Relaxed structures: Cu3Sn

Biaxial strain was applied to Cu3Sn in the (11-20) plane. Positive strain is tensile. The atoms and the rest of the lattice relaxed, so that the only stress is the imposed one.

Cu3Sn (P63/mmc), relaxed in OFR2 (VASP):
{"group": "P6_3/mmc", "cell": {"a": 5.519, "c": 4.22}, "sites": [["Cu", "6h", 0.1548, 0.3096, 0.75], ["Sn", "2c", "1/3", "2/3", 0.25]]}

Cu3Sn (P63/mmc), -2.4% biaxial strain in the (11-20) plane, relaxed in r2SCAN (VASP):
{"group": "Cmcm", "cell": {"a": 5.713, "b": 9.369, "c": 4.141}, "sites": [["Cu", "4c", 0, 0.1575, 0.25], ["Cu", "8g", 0.2263, 0.0792, 0.75], ["Sn", "4c", 0, 0.338, 0.75]]}

Cu3Sn (P63/mmc), -2.4% biaxial strain in the (11-20) plane, relaxed in PBEsol (GPAW):
{"group": "Cmcm", "cell": {"a": 5.686, "b": 9.316, "c": 4.132}, "sites": [["Cu", "4c", 0, 0.1585, 0.25], ["Cu", "8g", 0.2276, 0.0797, 0.75], ["Sn", "4c", 0, 0.3382, 0.75]]}

Cu3Sn (P63/mmc), -1.2% biaxial strain in the (11-20) plane, relaxed in r2SCAN (VASP):
{"group": "Cmcm", "cell": {"a": 5.627, "b": 9.484, "c": 4.191}, "sites": [["Cu", "4c", 0, 0.1559, 0.25], ["Cu", "8g", 0.2298, 0.0782, 0.75], ["Sn", "4c", 0, 0.3353, 0.75]]}

Cu3Sn (P63/mmc), -1.2% biaxial strain in the (11-20) plane, relaxed in PBEsol (GPAW):
{"group": "Cmcm", "cell": {"a": 5.6, "b": 9.43, "c": 4.182}, "sites": [["Cu", "4c", 0, 0.1572, 0.25], ["Cu", "8g", 0.2306, 0.0787, 0.75], ["Sn", "4c", 0, 0.3357, 0.75]]}

Cu3Sn (P63/mmc), +1.2% biaxial strain in the (11-20) plane, relaxed in r2SCAN (VASP):
{"group": "Cmcm", "cell": {"a": 5.454, "b": 9.715, "c": 4.293}, "sites": [["Cu", "4c", 0, 0.1532, 0.75], ["Cu", "8g", 0.2353, 0.0769, 0.25], ["Sn", "4c", 0, 0.3314, 0.25]]}

Cu3Sn (P63/mmc), +1.2% biaxial strain in the (11-20) plane, relaxed in PBEsol (GPAW):
{"group": "Cmcm", "cell": {"a": 5.421, "b": 9.659, "c": 4.284}, "sites": [["Cu", "4c", 0, 0.1542, 0.75], ["Cu", "8g", 0.2367, 0.0773, 0.25], ["Sn", "4c", 0, 0.3313, 0.25]]}

Cu3Sn (P63/mmc), +2.4% biaxial strain in the (11-20) plane, relaxed in r2SCAN (VASP):
{"group": "Cmcm", "cell": {"a": 5.383, "b": 9.83, "c": 4.344}, "sites": [["Cu", "4c", 0, 0.1509, 0.75], ["Cu", "8g", 0.2381, 0.0767, 0.25], ["Sn", "4c", 0, 0.3298, 0.25]]}

Cu3Sn (P63/mmc), +2.4% biaxial strain in the (11-20) plane, relaxed in PBEsol (GPAW):
{"group": "Cmcm", "cell": {"a": 5.351, "b": 9.774, "c": 4.335}, "sites": [["Cu", "4c", 0, 0.1524, 0.75], ["Cu", "8g", 0.2392, 0.0769, 0.25], ["Sn", "4c", 0, 0.3297, 0.25]]}

Cu3Sn (P63/mmc), +2.4% biaxial strain in the (11-20) plane, relaxed in OFR2 (VASP):
{"group": "Cmcm", "cell": {"a": 5.349, "b": 9.79, "c": 4.32}, "sites": [["Cu", "4c", 0, 0.1503, 0.75], ["Cu", "8g", 0.2385, 0.0768, 0.25], ["Sn", "4c", 0, 0.3296, 0.25]]}

Cu3Sn (P63/mmc), +2.4% biaxial strain in the (11-20) plane, relaxed in LDA (SIESTA):
{"group": "Cmcm", "cell": {"a": 5.314, "b": 9.696, "c": 4.273}, "sites": [["Cu", "4c", 0, 0.1496, 0.75], ["Cu", "8g", 0.2363, 0.0756, 0.25], ["Sn", "4c", 0, 0.3291, 0.25]]}

Cu3Sn (P63/mmc), +2.4% biaxial strain in the (11-20) plane, other dimensions held, relaxed in r2SCAN (VASP):
{"group": "Cmcm", "cell": {"a": 5.542, "b": 9.83, "c": 4.344}, "sites": [["Cu", "4c", 0, 0.1519, 0.75], ["Cu", "8g", 0.233, 0.0765, 0.25], ["Sn", "4c", 0, 0.3319, 0.25]]}

Cu3Sn (P63/mmc), +2.4% biaxial strain in the (11-20) plane, other dimensions held, relaxed in PBEsol (GPAW):
{"group": "Cmcm", "cell": {"a": 5.511, "b": 9.774, "c": 4.335}, "sites": [["Cu", "4c", 0, 0.1532, 0.75], ["Cu", "8g", 0.2348, 0.077, 0.25], ["Sn", "4c", 0, 0.3317, 0.25]]}
